Relaxed structures: Li4Ca3Si2N6

One point defect at a time was put into Li4Ca3Si2N6: Li vacancy; Si-on-Li antisite; N interstitial. The perfect cell has 30 atoms. Its lattice was held, and the atoms relaxed.

A neutral Li vacancy in Li4Ca3Si2N6 (C2/m), 30-atom cell, spin-polarized, relaxed in r2SCAN:
29
Lattice="-5.7748 0 0.0032 2.8331 -4.8402 5.9561 2.8331 4.8402 5.9561" pbc="T T T"
Si -2.239 0.044 1.933
N -4.033 0.028 2.146
Ca -0.033 -1.848 2.885
Ca 0.002 1.808 2.954
N -1.842 0.069 3.705
Si -3.626 0.005 3.968
N 1.489 -1.424 4.61
N 1.602 1.444 4.701
N -1.238 3.39 4.745
N -1.268 -3.41 4.807
Li 0.735 -3.122 5.219
Li 0.785 3.118 5.21
Li -2.19 1.763 5.268
Ca -0.395 -0.266 5.739
Ca -2.928 4.818 5.973
Li 2.346 -1.781 6.369
Li -0.92 -3.088 6.713
Li 1.837 1.551 6.719
Li -0.812 3.088 6.726
N 1.202 -3.364 7.161
N -1.695 1.431 7.237
N 1.165 3.42 7.194
N -1.705 -1.451 7.377
Si 3.533 0.022 8.027
N 1.758 0.084 8.274
Ca 0.023 -1.749 8.906
Ca -0.065 1.879 9.112
N 3.965 0.058 9.82
Si 2.16 0.017 10.029

A neutral Li vacancy in Li4Ca3Si2N6 (C2/m), 30-atom cell, spin-polarized, relaxed in PBEsol:
29
Lattice="-5.7507 0 0.0058 2.8186 -4.8354 5.9368 2.8186 4.8354 5.9368" pbc="T T T"
Si -2.223 0.044 1.925
N -4.026 0.025 2.132
Ca -0.03 -1.851 2.866
Ca 0.002 1.802 2.946
N -1.825 0.069 3.701
Si -3.616 0.003 3.957
N 1.47 -1.43 4.593
N 1.586 1.448 4.684
N -1.244 3.385 4.736
N -1.278 -3.392 4.803
Li 0.73 -3.121 5.202
Li 0.784 3.124 5.186
Li -2.185 1.763 5.255
Ca -0.407 -0.283 5.716
Ca -2.913 4.813 5.959
Li 2.343 -1.787 6.341
Li -0.919 -3.09 6.704
Li 1.807 1.542 6.697
Li -0.809 3.085 6.706
N 1.205 -3.351 7.138
N -1.685 1.434 7.212
N 1.169 3.411 7.167
N -1.694 -1.457 7.359
Si 3.515 0.023 8.002
N 1.734 0.091 8.245
Ca 0.027 -1.732 8.876
Ca -0.068 1.871 9.087
N 3.954 0.065 9.799
Si 2.139 0.025 10.005

A neutral Si-on-Li antisite in Li4Ca3Si2N6 (C2/m), 30-atom cell, relaxed in r2SCAN:
30
Lattice="-5.7748 0 0.0032 2.8331 -4.8402 5.9561 2.8331 4.8402 5.9561" pbc="T T T"
Si -2.227 0.059 1.929
N -4.039 0 2.223
Ca -0.01 -1.58 3.018
Ca -0.038 1.783 2.961
N -1.842 0.497 3.599
Si -3.5 0.084 3.98
N 2.22 -1.503 4.718
N -1.423 -3.512 4.847
N 1.563 1.416 4.768
N -1.319 3.377 4.759
Li 0.732 -2.972 5.18
Si -1.762 -1.788 5.23
Li -2.098 1.708 5.212
Li 0.652 3.053 5.255
Ca 0.012 0.126 6.053
Li 1.975 -1.736 6.678
Li 2.068 1.762 6.742
Li -0.9 -3.359 6.789
Li -0.962 3.187 6.769
N 1.117 -3.408 7.012
N -1.848 -1.544 7.127
N -1.757 1.396 7.207
N 1.129 3.379 7.276
Si 3.431 -0.032 7.921
N 1.644 -0.024 8.185
Ca -0.054 -1.907 8.921
Ca -0.061 1.745 8.866
N 3.849 -0.079 9.692
Si 2.069 -0.053 9.976
Ca 5.47 -0.077 11.793

A neutral Si-on-Li antisite in Li4Ca3Si2N6 (C2/m), 30-atom cell, relaxed in PBEsol:
30
Lattice="-5.7507 0 0.0058 2.8186 -4.8354 5.9368 2.8186 4.8354 5.9368" pbc="T T T"
Si -2.217 0.055 1.923
N -4.036 -0.001 2.208
Ca -0.012 -1.575 3.005
Ca -0.043 1.772 2.956
N -1.828 0.485 3.603
Si -3.502 0.082 3.969
N 2.19 -1.513 4.7
N -1.326 3.372 4.746
N -1.418 -3.496 4.824
N 1.546 1.423 4.756
Li 0.733 -2.978 5.154
Si -1.766 -1.77 5.212
Li -2.095 1.705 5.198
Li 0.65 3.057 5.237
Ca 0.009 0.129 6.03
Li 1.959 -1.729 6.667
Li 2.056 1.756 6.726
Li -0.963 3.182 6.749
Li -0.9 -3.35 6.768
N 1.117 -3.401 6.992
N -1.832 -1.548 7.107
N -1.738 1.4 7.183
N 1.128 3.366 7.256
Si 3.424 -0.033 7.895
N 1.629 -0.025 8.147
Ca -0.063 1.737 8.838
Ca -0.062 -1.898 8.898
N 3.844 -0.082 9.67
Si 2.055 -0.051 9.941
Ca 5.452 -0.072 11.761

A neutral N interstitial in Li4Ca3Si2N6 (C2/m), 30-atom cell, spin-polarized, relaxed in r2SCAN:
31
Lattice="-5.7748 0 0.0032 2.8331 -4.8402 5.9561 2.8331 4.8402 5.9561" pbc="T T T"
Ca 0.102 0.021 0.227
Si -2.198 0.013 2.022
N -4.001 0.004 2.226
Ca -0.027 -1.816 3.056
Ca -0.077 1.833 3.079
N -1.805 0.017 3.812
Si -3.607 -0.001 4.021
N 1.632 -1.472 4.713
N 1.599 1.452 4.718
N -1.273 -3.376 4.839
N -1.303 3.365 4.921
Li 0.772 -3.168 5.259
Li -2.04 -1.639 5.264
Li -2.008 1.618 5.288
Li 0.754 3.154 5.287
Ca 0.083 -0.011 6.095
Li 2.117 1.831 6.611
Li 2.105 -1.766 6.654
Li -0.805 -3.106 6.776
Li -0.8 3.127 6.809
N 1.204 -3.383 7.259
N -1.665 -1.479 7.251
N -1.563 1.463 7.255
N 1.232 3.421 7.263
N 1.899 0.118 7.512
Si 3.63 0.013 7.905
N 1.111 -0.113 8.601
Ca -0.198 -1.913 9.099
Ca -0.112 1.858 9.062
N 3.742 -0.032 9.697
Si 2.034 -0.035 10.138

A neutral N interstitial in Li4Ca3Si2N6 (C2/m), 30-atom cell, spin-polarized, relaxed in PBEsol:
31
Lattice="-5.7507 0 0.0058 2.8186 -4.8354 5.9368 2.8186 4.8354 5.9368" pbc="T T T"
Ca 0.078 0.029 0.199
Si -2.19 0.019 2.012
N -4.001 0.005 2.212
Ca -0.021 -1.796 3.039
Ca -0.087 1.821 3.063
N -1.791 0.023 3.804
Si -3.6 -0.002 4.01
N 1.621 -1.48 4.7
N 1.574 1.452 4.705
N -1.274 -3.369 4.806
N -1.32 3.354 4.922
Li 0.764 -3.164 5.234
Li -2.032 -1.631 5.242
Li -1.982 1.595 5.27
Li 0.734 3.14 5.275
Ca 0.093 -0.013 6.093
Li 2.091 -1.755 6.646
Li 2.119 1.85 6.58
Li -0.816 -3.111 6.756
Li -0.811 3.142 6.803
N 1.193 -3.368 7.228
N -1.678 -1.488 7.237
N -1.526 1.461 7.233
N 1.234 3.422 7.233
N 1.891 0.177 7.502
Si 3.624 0.019 7.89
N 1.109 -0.163 8.557
Ca -0.093 1.837 9.026
Ca -0.215 -1.911 9.089
N 3.743 -0.043 9.688
Si 2.02 -0.05 10.108
